Relaxed structures: CoPtCu

The amount of Ru in CoPtCu was varied, by putting it in place of one Co atom in cells of 27 and 12 atoms. In each cell the atoms and the lattice relaxed.

Ru substituting for Co in CoPtCu (P3m1), 11.1% Ru, spin-polarized, relaxed in PBEsol (VASP):
{"group": "R3m", "cell": {"a": 7.925, "c": 18.916}, "sites": [["Co", "3a", 0, 0, 0.2195], ["Co", "3a", 0, 0, 0.5533], ["Co", "18c", 0, 0.3347, 0.8864], ["Cu", "9b", 0.2199, 0.4398, 0.4467], ["Cu", "9b", 0.221, 0.1105, 0.4489], ["Cu", "9b", 0.2218, 0.4436, 0.7822], ["Pt", "9b", 0.1099, 0.555, 0.667], ["Pt", "9b", 0.1109, 0.2218, 0.3316], ["Pt", "9b", 0.1109, 0.2219, 0.6647], ["Ru", "3a", 0, 0, 0.8852]]}

Ru substituting for Co in CoPtCu (P3m1), 25% Ru, spin-polarized, relaxed in PBEsol (VASP):
{"group": "P3m1", "cell": {"a": 5.29, "c": 6.355}, "sites": [["Co", "3d", 0.5009, 0.0018, 0.6742], ["Cu", "1b", "1/3", "2/3", 0.9844], ["Cu", "3d", 0.3384, 0.1692, 0.9921], ["Pt", "1c", "2/3", "1/3", 0.3393], ["Pt", "3d", 0.1675, 0.335, 0.3337], ["Ru", "1a", 0, 0, 0.6764]]}
